Relaxed structures: MgPd2Cu

In MgPd2Cu, one Pd atom in 16 was replaced by Co, Zn or Pt. All runs used one cell of 32 atoms, in which the atoms and the lattice relaxed.

MgPd2Cu (P4/mmm), relaxed in r2SCAN:
{"group": "P4/mmm", "cell": {"a": 4.244, "c": 3.153}, "sites": [["Cu", "1c", 0.5, 0.5, 0], ["Mg", "1a", 0, 0, 0], ["Pd", "2e", 0, 0.5, 0.5]]}

MgPd2Cu (P4/mmm), relaxed in PBEsol:
{"group": "P4/mmm", "cell": {"a": 4.217, "c": 3.147}, "sites": [["Cu", "1c", 0.5, 0.5, 0], ["Mg", "1a", 0, 0, 0], ["Pd", "2e", 0, 0.5, 0.5]]}

MgPd2Cu (P4/mmm), relaxed in HSE06:
{"group": "P4/mmm", "cell": {"a": 4.282, "c": 3.146}, "sites": [["Cu", "1c", 0.5, 0.5, 0], ["Mg", "1a", 0, 0, 0], ["Pd", "2e", 0, 0.5, 0.5]]}

MgPd2Cu (P4/mmm), relaxed in HISS:
{"group": "P4/mmm", "cell": {"a": 4.283, "c": 3.143}, "sites": [["Cu", "1c", 0.5, 0.5, 0], ["Mg", "1a", 0, 0, 0], ["Pd", "2e", 0, 0.5, 0.5]]}

Co substituting for Pd in MgPd2Cu (P4/mmm), 1 in 16, spin-polarized, relaxed in r2SCAN:
{"group": "Immm", "cell": {"a": 8.114, "b": 8.168, "c": 13.725}, "sites": [["Co", "2a", 0, 0, 0], ["Cu", "8m", 0.2446, 0, 0.1241], ["Cu", "8m", 0.2493, 0.5, 0.1246], ["Mg", "8l", 0, 0.25, 0.3765], ["Mg", "8l", 0, 0.2536, 0.1279], ["Pd", "2b", 0, 0.5, 0.5], ["Pd", "2c", 0, 0, 0.5], ["Pd", "2d", 0, 0.5, 0], ["Pd", "4i", 0, 0, 0.2512], ["Pd", "4j", 0, 0.5, 0.2529], ["Pd", "8k", 0.25, 0.25, 0.25], ["Pd", "8n", 0.2431, 0.2456, 0]]}

Co substituting for Pd in MgPd2Cu (P4/mmm), 1 in 16, spin-polarized, relaxed in PBEsol (doubtful: it relaxed to a cell whose proportions differ from the given one's by over 8%):
{"group": "Immm", "cell": {"a": 8.433, "b": 8.458, "c": 12.447}, "sites": [["Co", "2a", 0, 0, 0], ["Cu", "8m", 0.2439, 0, 0.1212], ["Cu", "8m", 0.25, 0, 0.3749], ["Mg", "8l", 0, 0.248, 0.1244], ["Mg", "8l", 0, 0.25, 0.3754], ["Pd", "2b", 0, 0.5, 0.5], ["Pd", "2c", 0, 0, 0.5], ["Pd", "2d", 0, 0.5, 0], ["Pd", "4i", 0, 0, 0.2497], ["Pd", "4j", 0, 0.5, 0.2512], ["Pd", "8k", 0.25, 0.25, 0.25], ["Pd", "8n", 0.2482, 0.2501, 0]]}

Zn substituting for Pd in MgPd2Cu (P4/mmm), 1 in 16, relaxed in r2SCAN:
{"group": "Immm", "cell": {"a": 8.022, "b": 8.114, "c": 14.012}, "sites": [["Cu", "8m", 0.2451, 0.5, 0.1254], ["Cu", "8m", 0.2496, 0, 0.1248], ["Mg", "8l", 0, 0.2428, 0.1296], ["Mg", "8l", 0, 0.2506, 0.3769], ["Pd", "2a", 0, 0, 0], ["Pd", "2b", 0, 0.5, 0.5], ["Pd", "2c", 0, 0, 0.5], ["Pd", "4i", 0, 0, 0.2541], ["Pd", "4j", 0, 0.5, 0.2511], ["Pd", "8k", 0.25, 0.25, 0.25], ["Pd", "8n", 0.2404, 0.256, 0], ["Zn", "2d", 0, 0.5, 0]]}

Zn substituting for Pd in MgPd2Cu (P4/mmm), 1 in 16, relaxed in PBEsol:
{"group": "Immm", "cell": {"a": 7.937, "b": 8.024, "c": 14.12}, "sites": [["Cu", "8m", 0.2456, 0, 0.1256], ["Cu", "8m", 0.2496, 0.5, 0.1247], ["Mg", "8l", 0, 0.2496, 0.3768], ["Mg", "8l", 0, 0.2568, 0.1292], ["Pd", "2b", 0, 0.5, 0.5], ["Pd", "2c", 0, 0, 0.5], ["Pd", "2d", 0, 0.5, 0], ["Pd", "4i", 0, 0, 0.2511], ["Pd", "4j", 0, 0.5, 0.2536], ["Pd", "8k", 0.25, 0.25, 0.25], ["Pd", "8n", 0.2409, 0.2441, 0], ["Zn", "2a", 0, 0, 0]]}

Pt substituting for Pd in MgPd2Cu (P4/mmm), 1 in 16, relaxed in r2SCAN:
{"group": "Immm", "cell": {"a": 8.486, "b": 8.496, "c": 12.607}, "sites": [["Cu", "8m", 0.2493, 0, 0.1245], ["Cu", "8m", 0.2499, 0.5, 0.1251], ["Mg", "8l", 0, 0.25, 0.3751], ["Mg", "8l", 0, 0.2503, 0.1251], ["Pd", "2b", 0, 0.5, 0.5], ["Pd", "2c", 0, 0, 0.5], ["Pd", "2d", 0, 0.5, 0], ["Pd", "4i", 0, 0, 0.2503], ["Pd", "4j", 0, 0.5, 0.2506], ["Pd", "8k", 0.25, 0.25, 0.25], ["Pd", "8n", 0.25, 0.2496, 0.5], ["Pt", "2a", 0, 0, 0]]}

Pt substituting for Pd in MgPd2Cu (P4/mmm), 1 in 16, relaxed in PBEsol:
{"group": "Immm", "cell": {"a": 8.427, "b": 8.439, "c": 12.593}, "sites": [["Cu", "8m", 0.2494, 0, 0.1245], ["Cu", "8m", 0.2499, 0.5, 0.1252], ["Mg", "8l", 0, 0.2498, 0.3751], ["Mg", "8l", 0, 0.2508, 0.1253], ["Pd", "2b", 0, 0.5, 0.5], ["Pd", "2c", 0, 0, 0.5], ["Pd", "2d", 0, 0.5, 0], ["Pd", "4i", 0, 0, 0.25], ["Pd", "4j", 0, 0.5, 0.2508], ["Pd", "8k", 0.25, 0.25, 0.25], ["Pd", "8n", 0.2498, 0.2502, 0], ["Pt", "2a", 0, 0, 0]]}

Pt substituting for Pd in MgPd2Cu (P4/mmm), 1 in 16, relaxed in HSE06:
{"group": "Immm", "cell": {"a": 8.555, "b": 8.564, "c": 12.59}, "sites": [["Cu", "8m", 0.2492, 0, 0.1244], ["Cu", "8m", 0.25, 0.5, 0.1251], ["Mg", "8l", 0, 0.2499, 0.3751], ["Mg", "8l", 0, 0.2502, 0.125], ["Pd", "2b", 0, 0.5, 0.5], ["Pd", "2c", 0, 0, 0.5], ["Pd", "2d", 0, 0.5, 0], ["Pd", "4i", 0, 0, 0.2499], ["Pd", "4j", 0, 0.5, 0.2505], ["Pd", "8k", 0.25, 0.25, 0.25], ["Pd", "8n", 0.2499, 0.25, 0], ["Pt", "2a", 0, 0, 0]]}

Pt substituting for Pd in MgPd2Cu (P4/mmm), 1 in 16, relaxed in HISS:
{"group": "Immm", "cell": {"a": 8.556, "b": 8.564, "c": 12.576}, "sites": [["Cu", "8m", 0.249, 0.5, 0.1243], ["Cu", "8m", 0.25, 0, 0.125], ["Mg", "8l", 0, 0.2499, 0.1249], ["Mg", "8l", 0, 0.2501, 0.3751], ["Pd", "2a", 0, 0, 0], ["Pd", "2b", 0, 0.5, 0.5], ["Pd", "2c", 0, 0, 0.5], ["Pd", "4i", 0, 0, 0.2505], ["Pd", "4j", 0, 0.5, 0.2498], ["Pd", "8k", 0.25, 0.25, 0.25], ["Pd", "8n", 0.2498, 0.2502, 0], ["Pt", "2d", 0, 0.5, 0]]}
